Relaxed structures: Cs2RbF3

Biaxial strain was applied to Cs2RbF3 in the (110) plane. Positive strain is tensile. Indices refer to the conventional cell of the ordered crystal (I4/mmm). On the cubic axes of the simpler crystal in which Rb and Cs aren't told apart, (110) is of the type {100}. The atoms and the rest of the lattice relaxed, so that the only stress is the imposed one.

Cs2RbF3 (I4/mmm), -1.2% biaxial strain in the (110) plane, relaxed in PBE:
{"group": "Fmmm", "cell": {"a": 5.94, "b": 6.059, "c": 17.779}, "sites": [["Cs", "8i", 0, 0, 0.3349], ["F", "4b", 0, 0, 0.5], ["F", "8i", 0, 0, 0.1599], ["Rb", "4a", 0, 0, 0]]}

Cs2RbF3 (I4/mmm), +1.2% biaxial strain in the (110) plane, relaxed in PBE:
{"group": "Fmmm", "cell": {"a": 5.968, "b": 6.084, "c": 18.211}, "sites": [["Cs", "8i", 0, 0, 0.3359], ["F", "4b", 0, 0, 0.5], ["F", "8i", 0, 0, 0.1591], ["Rb", "4a", 0, 0, 0]]}

Cs2RbF3 (I4/mmm), +2.4% biaxial strain in the (110) plane, relaxed in PBE:
{"group": "Fmmm", "cell": {"a": 5.928, "b": 6.156, "c": 18.427}, "sites": [["Cs", "8i", 0, 0, 0.3366], ["F", "4b", 0, 0, 0.5], ["F", "8i", 0, 0, 0.1585], ["Rb", "4a", 0, 0, 0]]}

Cs2RbF3 (I4/mmm), +2.4% biaxial strain in the (110) plane, other dimensions held, relaxed in PBE:
{"group": "Fmmm", "cell": {"a": 6.012, "b": 6.156, "c": 18.427}, "sites": [["Cs", "8i", 0, 0, 0.3367], ["F", "4b", 0, 0, 0.5], ["F", "8i", 0, 0, 0.1585], ["Rb", "4a", 0, 0, 0]]}
